Relaxed structures: ScSbSeTe2

In ScSbSeTe2, one Te atom in 14 (next to 3 Sc) was replaced by P, I or Bi. All runs used one cell of 35 atoms, in which the atoms and the lattice relaxed.

P substituting for Te (next to 3 Sc) in ScSbSeTe2 (R3m), 1 in 14, relaxed in PBE+D3(BJ) (VASP):
{"group": "R3", "cell": {"a": 10.673, "c": 28.91}, "sites": [["P", "3a", 0, 0, 0.0087], ["Sb", "3a", 0, 0, 0.1813], ["Sb", "9b", 0.0466, 0.8092, 0.8491], ["Sb", "9b", 0.1392, 0.4304, 0.1818], ["Sc", "3a", 0, 0, 0.3929], ["Sc", "9b", 0.0442, 0.8247, 0.0554], ["Sc", "9b", 0.1442, 0.4272, 0.392], ["Se", "3a", 0, 0, 0.7767], ["Se", "9b", 0.0429, 0.8047, 0.4432], ["Se", "9b", 0.1411, 0.426, 0.7774], ["Te", "3a", 0, 0, 0.5762], ["Te", "9b", 0.0498, 0.8104, 0.6677], ["Te", "9b", 0.0498, 0.8108, 0.2424], ["Te", "9b", 0.1429, 0.4289, 0.0011], ["Te", "9b", 0.1456, 0.4326, 0.578]]}

I substituting for Te (next to 3 Sc) in ScSbSeTe2 (R3m), 1 in 14, relaxed in PBE+D3(BJ) (VASP):
{"group": "R3", "cell": {"a": 10.713, "c": 29.424}, "sites": [["I", "3a", 0, 0, 0.2903], ["Sb", "3a", 0, 0, 0.4677], ["Sb", "9b", 0.0483, 0.8098, 0.133], ["Sb", "9b", 0.1466, 0.4277, 0.468], ["Sc", "3a", 0, 0, 0.6772], ["Sc", "9b", 0.0497, 0.8007, 0.3467], ["Sc", "9b", 0.141, 0.4291, 0.6778], ["Se", "3a", 0, 0, 0.0629], ["Se", "9b", 0.0496, 0.8129, 0.73], ["Se", "9b", 0.1434, 0.4302, 0.0626], ["Te", "3a", 0, 0, 0.8614], ["Te", "9b", 0.045, 0.808, 0.5276], ["Te", "9b", 0.0469, 0.8083, 0.9545], ["Te", "9b", 0.1426, 0.4278, 0.8591], ["Te", "9b", 0.143, 0.4269, 0.2875]]}

Bi substituting for Te (next to 3 Sc) in ScSbSeTe2 (R3m), 1 in 14, relaxed in PBE+D3(BJ) (VASP):
{"group": "R3", "cell": {"a": 10.693, "c": 29.236}, "sites": [["Bi", "3a", 0, 0, 0.719], ["Sb", "3a", 0, 0, 0.5331], ["Sb", "9b", 0.0451, 0.2387, 0.1991], ["Sb", "9b", 0.1444, 0.7143, 0.5307], ["Sc", "3a", 0, 0, 0.322], ["Sc", "9b", 0.0481, 0.2381, 0.9885], ["Sc", "9b", 0.1409, 0.7144, 0.3217], ["Se", "3a", 0, 0, 0.9372], ["Se", "9b", 0.0471, 0.2362, 0.6048], ["Se", "9b", 0.1436, 0.7151, 0.9377], ["Te", "3a", 0, 0, 0.1398], ["Te", "9b", 0.0473, 0.2382, 0.3795], ["Te", "9b", 0.0474, 0.2352, 0.8026], ["Te", "9b", 0.1438, 0.7146, 0.7128], ["Te", "9b", 0.1445, 0.716, 0.1389]]}
